ScIn3C3 (P63/mmc)

ScIn3C3 was derived from ScAl3C3 (P63/mmc) by replacing Al by In.

Structure relaxed by PBE in a DFT program. Also run on that structure: the hybrid HSE06. Relaxed separately: the machine-learned potential PET-OMat-S.

Computing times, on virtual CPUs of a shared Intel Xeon (Granite Rapids) server
Method | k-points | One run
PBE | 9×9×2 | 49 s on 1 CPU
HSE06 | 5×5×1 | 3.4 min on 1 CPU
PET-OMat-S | n/a | under 1 s on 1 CPU
One run is the wall time to compute the 14-atom cell from scratch, at fixed geometry with those k-points, plus any analysis of its bands, orbitals and charges, which differs between methods.

The formation energy's elemental references include diamond-cubic C.

The crystal is hexagonal (P63/mmc). Its primitive cell in extended XYZ format, in Å:
14
Lattice="3.6784 0 0 -1.8392 3.1856 0 0 0 18.8324" pbc="T T T"
C 0 2.124 4.708
C 1.839 1.062 14.124
C 1.839 1.062 8.104
C 0 2.124 17.521
C 1.839 1.062 1.312
C 0 2.124 10.728
In 0 2.124 7.163
In 1.839 1.062 11.669
In 1.839 1.062 16.58
In 0 2.124 14.124
In 0 2.124 2.253
In 1.839 1.062 4.708
Sc 0 0 0
Sc 0 0 9.416

Sc has 6 C at 2.50 Å.

Property | PBE | HSE06 | PET-OMat-S
Band gap (eV) | 0.32 | 1.00 | n/a
Formation energy (eV/atom) | 0.533 | n/a | 0.536
Volume per atom (Å³) | 15.76 | n/a | 15.76
Bulk modulus (GPa) | 111 | n/a | 106
Shear modulus (GPa) | 67 | n/a | 62
Highest TO phonon at Γ (cm⁻¹) | 621 | n/a | 597

In PBE the gap is direct; the valence edge is mainly C p; the conduction edge is mainly C s and In s.

At 0 K, PBE finds no imaginary vibration at the zone centre. In PBE it is unstable against its elements.